Crystal record: BaMgCoGa2 (P4/mmm)

The starting structure is a calculated one from the Alexandria database (agm001621346).

The DFT code relaxed the cell in PBEsol, with the DFT code's soft PAW datasets, plane waves to 420 eV, Gaussian smearing of 0.1 eV. That geometry also served for the hybrid HSE06. A copy was also relaxed with the machine-learned potential MACE-MPA-0 and r2SCAN.

Computing times, on virtual CPUs of a shared AMD EPYC server
Method | k-points | One run
PBEsol | 8×8×7 | 29 s on 1 CPU
r2SCAN | 8×8×7 | 19 s on 1 CPU
HSE06 | 8×8×7 | 45 s on 6 CPUs
HISS | 8×8×7 | 45 s on 6 CPUs
MACE-MPA-0 | n/a | under 1 s on 1 CPU
PBEsol+DMFT (w2dynamics) | 10×10×10 | not given
One run is the wall time to compute the 5-atom cell from scratch, at fixed geometry with those k-points, plus any analysis of its bands, orbitals and charges, which differs between methods. DMFT's k-points and times are for primitive cells, which can have fewer atoms, and one run covers its bands and all the iterations of its loop.

A machine-learned potential finds that this structure, once disturbed, distorts and gains at least 6 meV per atom. The properties listed below are for a state with no moment on Co. HSE06 tends to make a metal's bands too wide and its moments too large, so a GGA is often nearer to measurement. The density of states is a broadened average over interpolated bands, and can be 20% or more from the value at the Fermi level itself.

Tetragonal, P4/mmm (No. 123), with a = 4.652 Å, c = 4.865 Å
Mg 1c (1/2, 1/2, 0)
Co 1d (1/2, 1/2, 1/2)
Ga 2e (0, 1/2, 1/2)
Ba 1a (0, 0, 0)

Property | PBEsol | HSE06 | MACE-MPA-0 | r2SCAN
Formation energy (eV/atom) | −0.309 | n/a | −0.258 | −0.247
Volume per atom (Å³) | 21.06 | n/a | 22.49 | 21.57
Bulk modulus (GPa) | 65 | n/a | 57 | 62
Density of states within 0.4 eV of E_F (states/eV per atom) | 0.51 | 0.44 | n/a | 0.50
Shear modulus (GPa) | 44 | n/a | 38 | 44
Debye temperature from elasticity (K) | 333 | n/a | 314 | 333

It has no band gap in PBEsol. It has none in HSE06 or HISS either. Dynamical mean-field theory (PBEsol+DMFT in w2dynamics; U = 7.3 eV and J = 0.88 eV on Co d) describes the paramagnet at 600 K. Such results depend on U and J. The paramagnet is a Fermi liquid. It has a mass enhancement of 1.2 and no large unscreened d moment.

At 0 K, PBEsol finds no imaginary vibration at the zone centre, though MACE-MPA-0 finds it unstable, with imaginary vibration in a supercell of 40 atoms (down to 27i cm⁻¹).